Relaxed structures: SnGe3Te4

One point defect at a time was put into SnGe3Te4: Sn vacancy; Te vacancy (site 3 of 4). The perfect cell has 32 atoms. Its lattice was held, and the atoms relaxed.

A neutral Sn vacancy in SnGe3Te4 (Cm), 32-atom cell, relaxed in PBEsol (GPAW):
31
Lattice="0 -8.439 0 -7.4407 -4.2195 -0.1212 -4.5697 0 -13.9538" pbc="T T T"
Te -9.8 -8.439 -12.096
Te -9.758 -4.22 -12.076
Te -6.047 -6.319 -12.019
Te -6.047 -2.12 -12.019
Ge -7.297 -8.439 -10.579
Ge -7.15 -4.22 -10.452
Ge -3.396 -6.291 -10.355
Ge -3.396 -2.148 -10.355
Te -8.629 -10.549 -8.676
Te -8.629 -6.329 -8.676
Te -4.91 -8.439 -8.641
Te -4.902 -4.22 -8.644
Ge -9.706 -8.439 -7.126
Ge -5.947 -6.359 -7.034
Ge -5.947 -2.081 -7.034
Ge -2.411 -8.439 -6.938
Te -7.475 -8.439 -5.304
Te -7.482 -4.22 -5.328
Te -3.766 -6.322 -5.232
Te -3.766 -2.117 -5.232
Ge -8.537 -10.583 -3.72
Ge -4.87 -8.439 -3.701
Ge -8.537 -6.295 -3.72
Ge -5.039 -4.22 -3.376
Te -6.349 -10.502 -1.905
Te -2.61 -8.439 -1.875
Te -6.349 -6.376 -1.905
Te -2.618 -4.22 -1.863
Sn -3.745 -6.304 -0.066
Sn -3.745 -2.136 -0.066
Sn -0.047 -8.439 -0.038

A neutral Te vacancy (site 3 of 4) in SnGe3Te4 (Cm), 32-atom cell, relaxed in PBEsol (GPAW):
31
Lattice="0 -8.439 0 -7.4407 -4.2195 -0.1212 -4.5697 0 -13.9538" pbc="T T T"
Sn -8.48 -10.508 -13.993
Sn -8.48 -6.37 -13.993
Sn -4.816 -4.22 -13.745
Te -9.893 -8.439 -12.08
Te -6.17 -6.375 -12.068
Te -9.889 -4.22 -12.148
Te -6.17 -2.064 -12.068
Ge -7.184 -4.22 -10.536
Ge -3.585 -6.472 -10.245
Ge -3.585 -1.967 -10.245
Te -8.664 -10.528 -8.824
Te -8.664 -6.35 -8.824
Te -5.005 -4.22 -8.742
Ge -4.496 -8.439 -8.406
Ge -9.589 -4.22 -7.356
Ge -5.905 -10.351 -7.23
Ge -5.905 -6.527 -7.23
Ge -2.35 -4.22 -7.063
Te -7.576 -8.439 -5.447
Te -7.599 -4.22 -5.397
Te -3.887 -6.315 -5.335
Te -3.887 -2.124 -5.335
Ge -4.975 -8.439 -3.736
Ge -1.247 -6.347 -3.665
Ge -4.991 -4.22 -3.654
Ge -1.247 -2.092 -3.665
Te -6.476 -10.533 -2.024
Te -2.748 -8.439 -1.981
Te -6.476 -6.345 -2.024
Te -2.754 -4.22 -1.939
Sn -0.155 -8.439 -0.061
